Relaxed structures: Pt2CuAl6

Biaxial strain was applied to Pt2CuAl6 in the (001) plane. Positive strain is tensile. The atoms and the rest of the lattice relaxed, so that the only stress is the imposed one.

Pt2CuAl6 (I4/mmm), -0.75% biaxial strain in the (001) plane, relaxed in PBE:
{"group": "I4/mmm", "cell": {"a": 4.129, "c": 17.926}, "sites": [["Al", "4d", 0, 0.5, 0.25], ["Al", "8g", 0, 0.5, 0.08], ["Cu", "2a", 0, 0, 0], ["Pt", "4e", 0, 0, 0.3351]]}

Pt2CuAl6 (I4/mmm), +0.75% biaxial strain in the (001) plane, relaxed in PBE:
{"group": "I4/mmm", "cell": {"a": 4.191, "c": 17.621}, "sites": [["Al", "4d", 0, 0.5, 0.25], ["Al", "8g", 0, 0.5, 0.0805], ["Cu", "2a", 0, 0, 0], ["Pt", "4e", 0, 0, 0.3351]]}

Pt2CuAl6 (I4/mmm), +1.5% biaxial strain in the (001) plane, relaxed in PBE:
{"group": "I4/mmm", "cell": {"a": 4.223, "c": 17.486}, "sites": [["Al", "4d", 0, 0.5, 0.25], ["Al", "8g", 0, 0.5, 0.0807], ["Cu", "2a", 0, 0, 0], ["Pt", "4e", 0, 0, 0.3351]]}

Pt2CuAl6 (I4/mmm), +1.5% biaxial strain in the (001) plane, other dimensions held, relaxed in PBE:
{"group": "I4/mmm", "cell": {"a": 4.223, "c": 17.767}, "sites": [["Al", "4d", 0, 0.5, 0.25], ["Al", "8g", 0, 0.5, 0.0808], ["Cu", "2a", 0, 0, 0], ["Pt", "4e", 0, 0, 0.3349]]}
